Relaxed structures: Pt3Ag2

In Pt3Ag2, every Ag atom was replaced by Li, Cd or Au. Each began in the structure of Pt3Ag2, and the atoms and the lattice relaxed within its symmetry.

Pt3Ag2 (P-3m1), relaxed in LDA (VASP):
{"group": "P-3m1", "cell": {"a": 2.74, "c": 11.697}, "sites": [["Ag", "2d", "1/3", "2/3", 0.8005], ["Pt", "1a", 0, 0, 0], ["Pt", "2d", "1/3", "2/3", 0.3995]]}

Pt3Ag2 (P-3m1), relaxed in r2SCAN+SOC (our DFT code):
{"group": "P-3m1", "cell": {"a": 2.77, "c": 11.959}, "sites": [["Ag", "2d", "1/3", "2/3", 0.7997], ["Pt", "1a", 0, 0, 0], ["Pt", "2d", "1/3", "2/3", 0.4004]]}

Pt3Ag2 (P-3m1), relaxed in MS0 (VASP):
{"group": "P-3m1", "cell": {"a": 2.74, "c": 11.829}, "sites": [["Ag", "2d", "1/3", "2/3", 0.7996], ["Pt", "1a", 0, 0, 0], ["Pt", "2d", "1/3", "2/3", 0.4009]]}

Pt3Ag2 (P-3m1), relaxed in WC (SIESTA):
{"group": "P-3m1", "cell": {"a": 2.769, "c": 11.833}, "sites": [["Ag", "2d", "1/3", "2/3", 0.7998], ["Pt", "1a", 0, 0, 0], ["Pt", "2d", "1/3", "2/3", 0.4008]]}

Pt3Li2 (P-3m1), relaxed in PBEsol (our DFT code):
{"group": "P-3m1", "cell": {"a": 2.687, "c": 11.063}, "sites": [["Li", "2d", "1/3", "2/3", 0.8036], ["Pt", "1a", 0, 0, 0], ["Pt", "2d", "1/3", "2/3", 0.3847]]}

Pt3Li2 (P-3m1), relaxed in LDA (VASP):
{"group": "P-3m1", "cell": {"a": 2.674, "c": 10.957}, "sites": [["Li", "2d", "1/3", "2/3", 0.8039], ["Pt", "1a", 0, 0, 0], ["Pt", "2d", "1/3", "2/3", 0.3843]]}

Pt3Li2 (P-3m1), relaxed in r2SCAN+SOC (our DFT code):
{"group": "P-3m1", "cell": {"a": 2.694, "c": 11.169}, "sites": [["Li", "2d", "1/3", "2/3", 0.8044], ["Pt", "1a", 0, 0, 0], ["Pt", "2d", "1/3", "2/3", 0.3817]]}

Pt3Li2 (P-3m1), relaxed in MS0 (VASP):
{"group": "P-3m1", "cell": {"a": 2.659, "c": 11.073}, "sites": [["Li", "2d", "1/3", "2/3", 0.8044], ["Pt", "1a", 0, 0, 0], ["Pt", "2d", "1/3", "2/3", 0.3833]]}

Pt3Li2 (P-3m1), relaxed in HSE06 (our DFT code):
{"group": "P-3m1", "cell": {"a": 2.694, "c": 11.096}, "sites": [["Li", "2d", "1/3", "2/3", 0.8032], ["Pt", "1a", 0, 0, 0], ["Pt", "2d", "1/3", "2/3", 0.3817]]}

Pt3Cd2 (P-3m1), relaxed in PBEsol (our DFT code) (doubtful: two programs disagree under PBEsol):
{"group": "P-3m1", "cell": {"a": 2.861, "c": 11.472}, "sites": [["Cd", "2d", "1/3", "2/3", 0.7977], ["Pt", "1a", 0, 0, 0], ["Pt", "2d", "1/3", "2/3", 0.3999]]}

Pt3Cd2 (P-3m1), relaxed in LDA (VASP):
{"group": "P-3m1", "cell": {"a": 2.841, "c": 11.45}, "sites": [["Cd", "2d", "1/3", "2/3", 0.7977], ["Pt", "1a", 0, 0, 0], ["Pt", "2d", "1/3", "2/3", 0.4001]]}

Pt3Cd2 (P-3m1), relaxed in r2SCAN+SOC (our DFT code):
{"group": "P-3m1", "cell": {"a": 2.892, "c": 11.475}, "sites": [["Cd", "2d", "1/3", "2/3", 0.7977], ["Pt", "1a", 0, 0, 0], ["Pt", "2d", "1/3", "2/3", 0.4]]}

Pt3Cd2 (P-3m1), relaxed in MS0 (VASP):
{"group": "P-3m1", "cell": {"a": 2.841, "c": 11.563}, "sites": [["Cd", "2d", "1/3", "2/3", 0.797], ["Pt", "1a", 0, 0, 0], ["Pt", "2d", "1/3", "2/3", 0.4013]]}

Pt3Cd2 (P-3m1), relaxed in HSE06 (our DFT code):
{"group": "P-3m1", "cell": {"a": 2.907, "c": 11.375}, "sites": [["Cd", "2d", "1/3", "2/3", 0.7969], ["Pt", "1a", 0, 0, 0], ["Pt", "2d", "1/3", "2/3", 0.3996]]}

Pt3Au2 (P-3m1), relaxed in LDA (VASP):
{"group": "P-3m1", "cell": {"a": 2.772, "c": 11.673}, "sites": [["Au", "2d", "1/3", "2/3", 0.8001], ["Pt", "1a", 0, 0, 0], ["Pt", "2d", "1/3", "2/3", 0.4013]]}

Pt3Au2 (P-3m1), relaxed in MS0 (VASP):
{"group": "P-3m1", "cell": {"a": 2.764, "c": 11.707}, "sites": [["Au", "2d", "1/3", "2/3", 0.8], ["Pt", "1a", 0, 0, 0], ["Pt", "2d", "1/3", "2/3", 0.4017]]}

Pt3Au2 (P-3m1), relaxed in HSE06 (our DFT code):
{"group": "P-3m1", "cell": {"a": 2.781, "c": 11.993}, "sites": [["Au", "2d", "1/3", "2/3", 0.7996], ["Pt", "1a", 0, 0, 0], ["Pt", "2d", "1/3", "2/3", 0.4015]]}

Pt3Au2 (P-3m1), relaxed in WC (SIESTA):
{"group": "P-3m1", "cell": {"a": 2.803, "c": 11.791}, "sites": [["Au", "2d", "1/3", "2/3", 0.7995], ["Pt", "1a", 0, 0, 0], ["Pt", "2d", "1/3", "2/3", 0.4023]]}

Pt3Li2 (P-3m1), held on the lattice of Pt3Ag2, relaxed in r2SCAN (our DFT code):
{"group": "P-3m1", "cell": {"a": 2.769, "c": 11.972}, "sites": [["Li", "2d", "1/3", "2/3", 0.8063], ["Pt", "1a", 0, 0, 0], ["Pt", "2d", "1/3", "2/3", 0.3715]]}

Pt3Li2 (P-3m1), held on the lattice of Pt3Ag2, relaxed in PBEsol (our DFT code):
{"group": "P-3m1", "cell": {"a": 2.756, "c": 11.796}, "sites": [["Li", "2d", "1/3", "2/3", 0.7989], ["Pt", "1a", 0, 0, 0], ["Pt", "2d", "1/3", "2/3", 0.3872]]}

Pt3Li2 (P-3m1), held on the lattice of Pt3Ag2, relaxed in LDA (VASP):
{"group": "P-3m1", "cell": {"a": 2.74, "c": 11.697}, "sites": [["Li", "2d", "1/3", "2/3", 0.7989], ["Pt", "1a", 0, 0, 0], ["Pt", "2d", "1/3", "2/3", 0.3871]]}

Pt3Li2 (P-3m1), held on the lattice of Pt3Ag2, relaxed in r2SCAN+SOC (our DFT code):
{"group": "P-3m1", "cell": {"a": 2.77, "c": 11.959}, "sites": [["Li", "2d", "1/3", "2/3", 0.8034], ["Pt", "1a", 0, 0, 0], ["Pt", "2d", "1/3", "2/3", 0.3772]]}

Pt3Li2 (P-3m1), held on the lattice of Pt3Ag2, relaxed in MS0 (VASP):
{"group": "P-3m1", "cell": {"a": 2.74, "c": 11.829}, "sites": [["Li", "2d", "1/3", "2/3", 0.8059], ["Pt", "1a", 0, 0, 0], ["Pt", "2d", "1/3", "2/3", 0.3775]]}

Pt3Li2 (P-3m1), held on the lattice of Pt3Ag2, relaxed in HSE06 (our DFT code):
{"group": "P-3m1", "cell": {"a": 2.754, "c": 12.096}, "sites": [["Li", "2d", "1/3", "2/3", 0.8093], ["Pt", "1a", 0, 0, 0], ["Pt", "2d", "1/3", "2/3", 0.3632]]}
